Relaxed structures: ZnO

The amount of N in strained ZnO was varied, by putting it in place of one O atom in cells of 32, 16 and 8 atoms. In each cell the atoms and the lattice normal to the strained plane relaxed.

N substituting for O in ZnO (Imm2), under -4.5% of biaxial strain in the (110) plane, 6.25% N, relaxed in PBEsol (Quantum ESPRESSO):
{"group": "Fmm2", "cell": {"a": 12.313, "b": 13.466, "c": 8.707}, "sites": [["N", "4a", 0, 0, 0.2581], ["O", "4a", 0, 0, 0.7552], ["O", "8b", 0.25, 0.25, 0.256], ["O", "8c", 0, 0.2497, 0.7583], ["O", "8d", 0.2494, 0, 0.7542], ["O", "16e", 0.1248, 0.1264, 0.5074], ["O", "16e", 0.1262, 0.1244, 0.0048], ["Zn", "8c", 0, 0.1223, 0.3664], ["Zn", "8c", 0, 0.1244, 0.8693], ["Zn", "8d", 0.1216, 0, 0.1224], ["Zn", "8d", 0.1245, 0, 0.6166], ["Zn", "16e", 0.1243, 0.2486, 0.1195], ["Zn", "16e", 0.2489, 0.1247, 0.3683]]}

N substituting for O in ZnO (Imm2), under -4.5% of biaxial strain in the (110) plane, 12.5% N, spin-polarized, relaxed in PBEsol (Quantum ESPRESSO):
16
Lattice="0 6.1567 0 4.3535 3.0784 3.3674 4.3535 -3.0784 -3.3674" pbc="T T T"
Zn 2.224 -1.539 -1.684
O 5.389 -0.01 -1.691
Zn 2.262 1.539 -1.718
O 5.389 3.089 -1.691
Zn 4.406 0.007 0
O 3.193 1.539 0
O 7.577 1.539 0
Zn 0.032 3.109 0
Zn 4.406 3.072 0
O 3.213 4.618 0
N 7.56 4.618 0
Zn 0.032 6.126 0
O 5.389 3.089 1.691
Zn 2.224 4.618 1.684
O 5.389 6.147 1.691
Zn 2.262 7.696 1.718

N substituting for O in ZnO (Imm2), under -4.5% of biaxial strain in the (110) plane, 25% N, spin-polarized, relaxed in PBEsol (Quantum ESPRESSO):
8
Lattice="0 -3.0784 -3.362 0 -3.0784 3.362 -4.3535 3.0784 0" pbc="T T T"
O -3.315 0 -1.681
Zn -2.102 -1.539 -1.644
O -1.142 -4.618 0
N -1.143 -1.539 0
Zn -4.323 0.029 0
Zn -4.323 3.05 0
Zn -2.102 -1.539 1.644
O -3.315 0 1.681
